Magnetic moments of ScCr6AlGe5 (P-6m2)

The starting structure is that of ScMn6GaGe5 (P-6m2), with Mn replaced by Cr, and Ga replaced by Al.

VASP relaxed the atoms and the lattice in PBE, with PBE PAW potentials (Al, Sc_sv, Cr_pv, Ge_d), a 520 eV cutoff, Gaussian smearing of 0.1 eV and 6×6×3 k-points along the computed cell's own vectors. The spins are collinear and spin–orbit coupling is left out, so no moment has an orbital part. An atom's moment is the part within a sphere round it, so the atoms' moments needn't add up to the cell's.

Computing times, on virtual CPUs of a shared Intel Xeon server
Method | k-points | Work | Runs | Total CPU time
PBE (VASP) | 6×6×3 | 1 cell of 13 atoms, relaxed | 5 | 3.1 h
A total includes any relaxation, mostly from another method's geometry, and further runs for band edges, spin states, other properties or references, whose cells and meshes can differ.

The PBE formation energy is against the pure elements, each relaxed by the same method, and has no fitted corrections. In a test on known compounds, such values lay typically 0.05 eV per atom from measured enthalpies, and over 0.18 in one case of ten. It doesn't show whether the crystal is stable against other compounds.

The crystal is hexagonal, P-6m2 (No. 187), with a = 5.022 Å, c = 8.385 Å. These and the sites are of the conventional cell, and the computed one has 13 atoms.

Element | Site | Position | Spin moment in PBE (μB)
Al | 1f | 2/3, 1/3, 1/2 | 0.00
Sc | 1a | 0, 0, 0 | 0.00
Cr | 6n | 0.5003, 0.0005, 0.2456 | 0.00
Ge | 1c | 1/3, 2/3, 0 | 0.00
Ge | 1e | 2/3, 1/3, 0 | 0.00
Ge | 2g | 0, 0, 0.3424 | 0.00
Ge | 1d | 1/3, 2/3, 1/2 | 0.00

Net spin moment of the 13-atom cell: PBE gives 0.00 μB
Formation energy: PBE gives −0.207 eV/atom
Volume: PBE gives 14.09 Å³ per atom

In PBE the state given has no atom with a moment of 0.1 μB or more, and no gap or one of under 0.1 eV. Its spins started with sizes of 3 μB on Cr. The crystal was first relaxed from a start with parallel spins, and two other patterns of signs were then tried at that geometry. Both ended with much the same moments as the first. An order that wasn't tried may lie lower. The relaxation kept the symmetry of the atoms and their starting spins. Any distortions of under 0.02 Å were then averaged out.